Relaxed structures: NbB4

In NbB4, every Nb atom was replaced by V, Mn or Mo. Each began in the structure of NbB4, and the atoms and the lattice relaxed within its symmetry.

NbB4 (Immm), relaxed in PBEsol (our DFT code):
{"group": "Immm", "cell": {"a": 2.993, "b": 5.095, "c": 5.877}, "sites": [["B", "8l", 0, 0.1855, 0.3455], ["Nb", "2a", 0, 0, 0]]}

NbB4 (Immm), relaxed in optB88-vdW (VASP):
{"group": "Immm", "cell": {"a": 3.028, "b": 5.14, "c": 5.895}, "sites": [["B", "8l", 0, 0.1845, 0.3463], ["Nb", "2a", 0, 0, 0]]}

NbB4 (Immm), relaxed in N12 (VASP):
{"group": "Immm", "cell": {"a": 2.982, "b": 5.11, "c": 5.883}, "sites": [["B", "8l", 0, 0.1824, 0.348], ["Nb", "2a", 0, 0, 0]]}

NbB4 (Immm), relaxed in HSE06 (our DFT code):
{"group": "Immm", "cell": {"a": 3.005, "b": 5.105, "c": 5.862}, "sites": [["B", "8l", 0, 0.1857, 0.3451], ["Nb", "2a", 0, 0, 0]]}

NbB4 (Immm), relaxed in HISS (our DFT code):
{"group": "Immm", "cell": {"a": 3.001, "b": 5.096, "c": 5.839}, "sites": [["B", "8l", 0, 0.1856, 0.3447], ["Nb", "2a", 0, 0, 0]]}

VB4 (Immm), relaxed in r2SCAN (our DFT code):
{"group": "Immm", "cell": {"a": 2.904, "b": 4.852, "c": 5.558}, "sites": [["B", "8l", 0, 0.1957, 0.3403], ["V", "2a", 0, 0, 0]]}

VB4 (Immm), relaxed in optB88-vdW (VASP):
{"group": "Immm", "cell": {"a": 2.906, "b": 4.882, "c": 5.571}, "sites": [["B", "8l", 0, 0.1951, 0.3406], ["V", "2a", 0, 0, 0]]}

VB4 (Immm), relaxed in N12 (VASP):
{"group": "Immm", "cell": {"a": 2.861, "b": 4.849, "c": 5.572}, "sites": [["B", "8l", 0, 0.1941, 0.3422], ["V", "2a", 0, 0, 0]]}

VB4 (Immm), relaxed in HSE06 (our DFT code):
{"group": "Immm", "cell": {"a": 2.885, "b": 4.821, "c": 5.543}, "sites": [["B", "8l", 0, 0.1961, 0.3405], ["V", "2a", 0, 0, 0]]}

VB4 (Immm), relaxed in HISS (our DFT code):
{"group": "Immm", "cell": {"a": 2.891, "b": 4.786, "c": 5.514}, "sites": [["B", "8l", 0, 0.1978, 0.3399], ["V", "2a", 0, 0, 0]]}

MnB4 (Immm), spin-polarized, unstable to distortion according to a learned potential, relaxed in r2SCAN (our DFT code):
{"group": "Immm", "cell": {"a": 2.947, "b": 4.619, "c": 5.346}, "sites": [["B", "8l", 0, 0.2032, 0.3406], ["Mn", "2a", 0, 0, 0]]}

MnB4 (Immm), spin-polarized, unstable to distortion according to a learned potential, relaxed in optB88-vdW (VASP):
{"group": "Immm", "cell": {"a": 2.953, "b": 4.657, "c": 5.36}, "sites": [["B", "8l", 0, 0.2027, 0.3407], ["Mn", "2a", 0, 0, 0]]}

MnB4 (Immm), spin-polarized, unstable to distortion according to a learned potential, relaxed in N12 (VASP):
{"group": "Immm", "cell": {"a": 2.93, "b": 4.625, "c": 5.359}, "sites": [["B", "8l", 0, 0.2045, 0.3411], ["Mn", "2a", 0, 0, 0]]}

MnB4 (Immm), spin-polarized, unstable to distortion according to a learned potential, relaxed in HSE06 (our DFT code):
{"group": "Immm", "cell": {"a": 2.934, "b": 4.586, "c": 5.337}, "sites": [["B", "8l", 0, 0.2041, 0.3413], ["Mn", "2a", 0, 0, 0]]}

MnB4 (Immm), spin-polarized, unstable to distortion according to a learned potential, relaxed in HISS (our DFT code):
{"group": "Immm", "cell": {"a": 2.923, "b": 4.571, "c": 5.316}, "sites": [["B", "8l", 0, 0.2045, 0.3416], ["Mn", "2a", 0, 0, 0]]}

MoB4 (Immm), relaxed in r2SCAN (our DFT code):
{"group": "Immm", "cell": {"a": 2.964, "b": 4.974, "c": 5.761}, "sites": [["B", "8l", 0, 0.1892, 0.346], ["Mo", "2a", 0, 0, 0]]}

MoB4 (Immm), relaxed in optB88-vdW (VASP):
{"group": "Immm", "cell": {"a": 2.974, "b": 4.999, "c": 5.779}, "sites": [["B", "8l", 0, 0.1885, 0.3465], ["Mo", "2a", 0, 0, 0]]}

MoB4 (Immm), relaxed in N12 (VASP):
{"group": "Immm", "cell": {"a": 2.947, "b": 4.967, "c": 5.764}, "sites": [["B", "8l", 0, 0.1875, 0.3478], ["Mo", "2a", 0, 0, 0]]}

MoB4 (Immm), relaxed in HSE06 (our DFT code):
{"group": "Immm", "cell": {"a": 2.947, "b": 4.947, "c": 5.745}, "sites": [["B", "8l", 0, 0.1893, 0.3462], ["Mo", "2a", 0, 0, 0]]}

MoB4 (Immm), relaxed in HISS (our DFT code):
{"group": "Immm", "cell": {"a": 2.94, "b": 4.934, "c": 5.721}, "sites": [["B", "8l", 0, 0.1895, 0.346], ["Mo", "2a", 0, 0, 0]]}

VB4 (Immm), held on the lattice of NbB4, relaxed in r2SCAN (our DFT code):
{"group": "Immm", "cell": {"a": 3.026, "b": 5.121, "c": 5.882}, "sites": [["B", "8l", 0, 0.1983, 0.3379], ["V", "2a", 0, 0, 0]]}

VB4 (Immm), held on the lattice of NbB4, relaxed in PBEsol (our DFT code):
{"group": "Immm", "cell": {"a": 2.993, "b": 5.095, "c": 5.877}, "sites": [["B", "8l", 0, 0.197, 0.3389], ["V", "2a", 0, 0, 0]]}

VB4 (Immm), held on the lattice of NbB4, relaxed in optB88-vdW (VASP):
{"group": "Immm", "cell": {"a": 3.028, "b": 5.141, "c": 5.894}, "sites": [["B", "8l", 0, 0.1978, 0.3382], ["V", "2a", 0, 0, 0]]}

VB4 (Immm), held on the lattice of NbB4, relaxed in N12 (VASP):
{"group": "Immm", "cell": {"a": 2.982, "b": 5.11, "c": 5.882}, "sites": [["B", "8l", 0, 0.1961, 0.3405], ["V", "2a", 0, 0, 0]]}

VB4 (Immm), held on the lattice of NbB4, relaxed in HSE06 (our DFT code):
{"group": "Immm", "cell": {"a": 3.005, "b": 5.104, "c": 5.863}, "sites": [["B", "8l", 0, 0.1993, 0.3382], ["V", "2a", 0, 0, 0]]}

VB4 (Immm), held on the lattice of NbB4, relaxed in HISS (our DFT code):
{"group": "Immm", "cell": {"a": 2.999, "b": 5.095, "c": 5.841}, "sites": [["B", "8l", 0, 0.2027, 0.3371], ["V", "2a", 0, 0, 0]]}
